Relaxed structures: WMo3Te8

One point defect at a time was put into WMo3Te8: Te vacancy (site 3 of 4); Te vacancy (site 4 of 4). The perfect cell has 24 atoms. Its lattice was held, and the atoms relaxed.

A neutral Te vacancy (site 3 of 4) in WMo3Te8 (Imm2), 24-atom cell, relaxed in rVV10:
23
Lattice="-7.1976 0 0 -3.5988 0 6.2335 1.7994 14.2267 3.1167" pbc="T T T"
W -5.398 0.01 1.032
W -1.799 0.02 1.034
Mo -3.684 7.098 2.029
Mo 0.086 7.098 2.029
Te -7.192 1.844 2.077
Te -3.604 1.844 2.077
Te -7.231 8.886 4.136
Te -3.565 8.887 4.136
Mo -7.199 0.02 4.16
Mo -3.598 0.019 4.16
Te -7.195 5.281 4.158
Te -3.601 5.281 4.158
Te -8.997 1.848 5.198
Te -5.398 1.847 5.192
Mo -5.398 7.093 5.195
Te -5.4 12.415 5.198
Te -1.797 12.417 5.197
Mo -1.8 7.099 5.294
Te -5.398 5.28 7.269
Te -5.398 8.885 7.312
Te -8.997 8.974 7.273
Te -7.197 12.413 8.306
Te -3.599 12.418 8.309

A neutral Te vacancy (site 4 of 4) in WMo3Te8 (Imm2), 24-atom cell, relaxed in rVV10:
23
Lattice="-7.1976 0 0 -3.5988 0 6.2335 1.7994 14.2267 3.1167" pbc="T T T"
W -5.398 0.016 0.884
W -1.799 0.027 1.024
Te -7.193 1.826 2.075
Te -3.603 1.825 2.075
Mo -3.6 7.093 2.077
Mo 0.001 7.09 2.078
Mo -7.312 0.021 4.249
Mo -3.484 0.02 4.248
Te -7.204 5.267 4.157
Te -3.593 5.269 4.157
Te -7.195 8.924 4.152
Te -3.601 8.92 4.154
Te -5.398 1.848 5.2
Mo -5.399 7.091 5.191
Mo -1.799 7.102 5.192
Te -5.361 12.477 5.221
Te -1.836 12.476 5.221
Te -8.997 5.268 7.264
Te -5.399 5.267 7.271
Te -8.999 8.919 7.273
Te -5.396 8.914 7.27
Te -7.197 12.313 8.306
Te -3.599 12.464 8.27
